Trigonal Pt2Co4Pd from first principles

Pt2Co4Pd was built from Fe2Co4Pd (R3m; itself made from Co by substitution) by replacing Fe by Pt.

Method
We optimised the atoms and lattice with plane-wave PBEsol in VASP, keeping the symmetry. We then ran r2SCAN (VASP) on the result. For comparison we relaxed it with the machine-learned potential MACE-MPA-0.

Computing times, on virtual CPUs of a shared AMD EPYC server
Method | k-points | One run
PBEsol (VASP) | 16×16×16 | not given
r2SCAN (VASP) | 16×16×16 | not given
TM (VASP) | 16×16×16 | not given
MACE-MPA-0 | n/a | under 1 s on 1 CPU
PBEsol+DMFT (w2dynamics) | 14×14×14 | 18 min on 16 CPUs
One run is the wall time to compute the 7-atom cell from scratch, at fixed geometry with those k-points, plus any analysis of its bands, orbitals and charges, which differs between methods. DMFT's k-points and times are for primitive cells, which can have fewer atoms, and one run covers its bands and all the iterations of its loop.

The density of states is a broadened average over interpolated bands, and can be 20% or more from the value at the Fermi level itself. The spins were started parallel, and another order may lie lower. A review of the runs doubts the density of states from PBEsol (VASP), as the average over energy may be far from the value at the Fermi level itself, and can even change the other way.

Structure
The crystal is trigonal (R3m). Its primitive cell in extended XYZ format, in Å:
7
Lattice="-1.32 2.2862 0 1.32 2.2862 0 -1.32 -0.7621 -14.687" pbc="T T T"
Pt 0 1.524 -8.269
Pt -1.32 0.762 -10.721
Co -1.32 2.286 -0.049
Co 0 1.524 -1.934
Co -1.32 2.286 -6.182
Co -1.32 2.286 -12.838
Pd 0 3.048 -4.068

Properties
Method | Spin moment per atom (μB) | Volume per atom (Å³) | Bulk modulus (GPa) | Density of states at E_F (states/eV per atom)
PBEsol | 1.15 | 12.66 | n/a | 1.08
MACE-MPA-0 | n/a | 13.33 | 206 | n/a
r2SCAN | 1.21 | n/a | n/a | 0.90

It has no band gap in PBEsol, and the states at the Fermi level are mainly Co d. Dynamical mean-field theory (PBEsol+DMFT in w2dynamics; U = 7.3 eV and J = 0.88 eV on Co d; U = 5.1 eV and J = 0.7 eV on Pd d) describes the paramagnet at 600 K. Such results depend on U and J. The paramagnet is a metal whose quasiparticles are damped, so its mass enhancement is rough. It has a mass enhancement of 3.1 and unscreened d moments of up to 1.5 μB.

Stability
At 0 K, MACE-MPA-0 finds no imaginary vibration at the zone centre.